Relaxed structures: TaNbMo5P7

In TaNbMo5P7, one P atom in 21 (site 2 of 7) was replaced by Cl or As. All runs used one cell of 42 atoms, in which the atoms and the lattice relaxed.

TaNbMo5P7 (P3m1), relaxed in HSE06:
{"group": "P3m1", "cell": {"a": 3.227, "c": 22.517}, "sites": [["Mo", "1a", 0, 0, 0.1471], ["Mo", "1a", 0, 0, 0.2869], ["Mo", "1a", 0, 0, 0.4273], ["Mo", "1a", 0, 0, 0.5672], ["Mo", "1a", 0, 0, 0.8572], ["Nb", "1a", 0, 0, 0.7125], ["P", "1c", "2/3", "1/3", 0.077], ["P", "1c", "2/3", "1/3", 0.217], ["P", "1c", "2/3", "1/3", 0.3572], ["P", "1c", "2/3", "1/3", 0.4973], ["P", "1c", "2/3", "1/3", 0.6374], ["P", "1c", "2/3", "1/3", 0.7871], ["P", "1c", "2/3", "1/3", 0.927], ["Ta", "1a", 0, 0, 0.0019]]}

Cl substituting for P (site 2 of 7) in TaNbMo5P7 (P3m1), 1 in 21, relaxed in r2SCAN:
{"group": "P31m", "cell": {"a": 5.647, "c": 22.599}, "sites": [["Cl", "1a", 0, 0, 0.2171], ["Mo", "3c", 0, 0.6545, 0.1413], ["Mo", "3c", 0, 0.6659, 0.4329], ["Mo", "3c", 0, 0.6664, 0.5728], ["Mo", "3c", 0, 0.6665, 0.8529], ["Mo", "3c", 0, 0.6665, 0.7131], ["Nb", "3c", 0, 0.6615, 0.2888], ["P", "1a", 0, 0, 0.0736], ["P", "1a", 0, 0, 0.3627], ["P", "1a", 0, 0, 0.5025], ["P", "1a", 0, 0, 0.6428], ["P", "1a", 0, 0, 0.783], ["P", "1a", 0, 0, 0.9232], ["P", "2b", "1/3", "2/3", 0.0712], ["P", "2b", "1/3", "2/3", 0.2133], ["P", "2b", "1/3", "2/3", 0.3625], ["P", "2b", "1/3", "2/3", 0.5027], ["P", "2b", "1/3", "2/3", 0.6428], ["P", "2b", "1/3", "2/3", 0.7829], ["P", "2b", "1/3", "2/3", 0.9231], ["Ta", "3c", 0, 0.6672, 0.9975]]}

Cl substituting for P (site 2 of 7) in TaNbMo5P7 (P3m1), 1 in 21, relaxed in PBEsol:
{"group": "P31m", "cell": {"a": 5.591, "c": 22.54}, "sites": [["Cl", "1a", 0, 0, 0.2173], ["Mo", "3c", 0, 0.6589, 0.1419], ["Mo", "3c", 0, 0.666, 0.4327], ["Mo", "3c", 0, 0.6665, 0.5727], ["Mo", "3c", 0, 0.6665, 0.713], ["Mo", "3c", 0, 0.6666, 0.8529], ["Nb", "3c", 0, 0.6635, 0.2883], ["P", "1a", 0, 0, 0.0733], ["P", "1a", 0, 0, 0.3626], ["P", "1a", 0, 0, 0.5024], ["P", "1a", 0, 0, 0.6427], ["P", "1a", 0, 0, 0.7829], ["P", "1a", 0, 0, 0.9232], ["P", "2b", "1/3", "2/3", 0.0719], ["P", "2b", "1/3", "2/3", 0.2135], ["P", "2b", "1/3", "2/3", 0.3622], ["P", "2b", "1/3", "2/3", 0.5026], ["P", "2b", "1/3", "2/3", 0.6427], ["P", "2b", "1/3", "2/3", 0.7829], ["P", "2b", "1/3", "2/3", 0.9232], ["Ta", "3c", 0, 0.6672, 0.9978]]}

Cl substituting for P (site 2 of 7) in TaNbMo5P7 (P3m1), 1 in 21, relaxed in HSE06:
{"group": "P31m", "cell": {"a": 5.593, "c": 22.537}, "sites": [["Cl", "1a", 0, 0, 0.2173], ["Mo", "3c", 0, 0.6557, 0.1419], ["Mo", "3c", 0, 0.6656, 0.4328], ["Mo", "3c", 0, 0.6664, 0.5727], ["Mo", "3c", 0, 0.6664, 0.8526], ["Mo", "3c", 0, 0.6665, 0.7129], ["Nb", "3c", 0, 0.6625, 0.2886], ["P", "1a", 0, 0, 0.0742], ["P", "1a", 0, 0, 0.3628], ["P", "1a", 0, 0, 0.5023], ["P", "1a", 0, 0, 0.6426], ["P", "1a", 0, 0, 0.7827], ["P", "1a", 0, 0, 0.9228], ["P", "2b", "1/3", "2/3", 0.0721], ["P", "2b", "1/3", "2/3", 0.2137], ["P", "2b", "1/3", "2/3", 0.3624], ["P", "2b", "1/3", "2/3", 0.5025], ["P", "2b", "1/3", "2/3", 0.6426], ["P", "2b", "1/3", "2/3", 0.7827], ["P", "2b", "1/3", "2/3", 0.9227], ["Ta", "3c", 0, 0.667, 0.9977]]}

As substituting for P (site 2 of 7) in TaNbMo5P7 (P3m1), 1 in 21, relaxed in r2SCAN:
{"group": "P31m", "cell": {"a": 5.652, "c": 22.616}, "sites": [["As", "1a", 0, 0, 0.2127], ["Mo", "3c", 0, 0.6577, 0.141], ["Mo", "3c", 0, 0.6665, 0.8528], ["Mo", "3c", 0, 0.6666, 0.7133], ["Mo", "3c", 0, 0.6666, 0.5732], ["Mo", "3c", 0, 0.667, 0.4336], ["Nb", "3c", 0, 0.661, 0.289], ["P", "1a", 0, 0, 0.0721], ["P", "1a", 0, 0, 0.3629], ["P", "1a", 0, 0, 0.5033], ["P", "1a", 0, 0, 0.6432], ["P", "1a", 0, 0, 0.7831], ["P", "1a", 0, 0, 0.9228], ["P", "2b", "1/3", "2/3", 0.0708], ["P", "2b", "1/3", "2/3", 0.2127], ["P", "2b", "1/3", "2/3", 0.3637], ["P", "2b", "1/3", "2/3", 0.5033], ["P", "2b", "1/3", "2/3", 0.6432], ["P", "2b", "1/3", "2/3", 0.783], ["P", "2b", "1/3", "2/3", 0.9229], ["Ta", "3c", 0, 0.6672, 0.9972]]}

As substituting for P (site 2 of 7) in TaNbMo5P7 (P3m1), 1 in 21, relaxed in PBEsol:
{"group": "P31m", "cell": {"a": 5.597, "c": 22.577}, "sites": [["As", "1a", 0, 0, 0.2131], ["Mo", "3c", 0, 0.6581, 0.1412], ["Mo", "3c", 0, 0.6665, 0.8527], ["Mo", "3c", 0, 0.6666, 0.5732], ["Mo", "3c", 0, 0.6666, 0.7131], ["Mo", "3c", 0, 0.6671, 0.4336], ["Nb", "3c", 0, 0.661, 0.2892], ["P", "1a", 0, 0, 0.0723], ["P", "1a", 0, 0, 0.3628], ["P", "1a", 0, 0, 0.5033], ["P", "1a", 0, 0, 0.6431], ["P", "1a", 0, 0, 0.7829], ["P", "1a", 0, 0, 0.9226], ["P", "2b", "1/3", "2/3", 0.071], ["P", "2b", "1/3", "2/3", 0.2131], ["P", "2b", "1/3", "2/3", 0.3637], ["P", "2b", "1/3", "2/3", 0.5033], ["P", "2b", "1/3", "2/3", 0.6431], ["P", "2b", "1/3", "2/3", 0.7828], ["P", "2b", "1/3", "2/3", 0.9228], ["Ta", "3c", 0, 0.6673, 0.9972]]}

As substituting for P (site 2 of 7) in TaNbMo5P7 (P3m1), 1 in 21, relaxed in HSE06:
{"group": "P31m", "cell": {"a": 5.598, "c": 22.568}, "sites": [["As", "1a", 0, 0, 0.2129], ["Mo", "3c", 0, 0.6576, 0.1413], ["Mo", "3c", 0, 0.6664, 0.8525], ["Mo", "3c", 0, 0.6665, 0.7131], ["Mo", "3c", 0, 0.6666, 0.5731], ["Mo", "3c", 0, 0.667, 0.4337], ["Nb", "3c", 0, 0.661, 0.2892], ["P", "1a", 0, 0, 0.0727], ["P", "1a", 0, 0, 0.3631], ["P", "1a", 0, 0, 0.5033], ["P", "1a", 0, 0, 0.643], ["P", "1a", 0, 0, 0.7828], ["P", "1a", 0, 0, 0.9222], ["P", "2b", "1/3", "2/3", 0.0714], ["P", "2b", "1/3", "2/3", 0.2129], ["P", "2b", "1/3", "2/3", 0.3639], ["P", "2b", "1/3", "2/3", 0.5034], ["P", "2b", "1/3", "2/3", 0.643], ["P", "2b", "1/3", "2/3", 0.7828], ["P", "2b", "1/3", "2/3", 0.9223], ["Ta", "3c", 0, 0.6673, 0.9973]]}
